Relaxed structures: Ag2O

In Ag2O, one O atom in 8 was replaced by N, F or P. All runs used one cell of 24 atoms, in which the atoms and the lattice relaxed.

N substituting for O in Ag2O (Pn-3m), 1 in 8, relaxed in PBEsol (VASP):
{"group": "I-43m", "cell": {"a": 9.378}, "sites": [["Ag", "8c", 0.1217, 0.1217, 0.8783], ["Ag", "24g", 0.1245, 0.3741, 0.6259], ["N", "2a", 0, 0, 0], ["O", "6b", 0, 0, 0.5], ["O", "8c", 0.2475, 0.2475, 0.7525]]}

F substituting for O in Ag2O (Pn-3m), 1 in 8, relaxed in PBEsol (VASP):
{"group": "I-43m", "cell": {"a": 9.504}, "sites": [["Ag", "8c", 0.1335, 0.1335, 0.8665], ["Ag", "24g", 0.1151, 0.1151, 0.361], ["F", "2a", 0, 0, 0], ["O", "6b", 0, 0, 0.5], ["O", "8c", 0.2392, 0.2392, 0.2392]]}

P substituting for O in Ag2O (Pn-3m), 1 in 8, relaxed in PBEsol (VASP):
{"group": "I-43m", "cell": {"a": 9.543}, "sites": [["Ag", "8c", 0.1374, 0.1374, 0.8626], ["Ag", "24g", 0.1176, 0.1176, 0.3663], ["O", "6b", 0, 0, 0.5], ["O", "8c", 0.2372, 0.2372, 0.2372], ["P", "2a", 0, 0, 0]]}
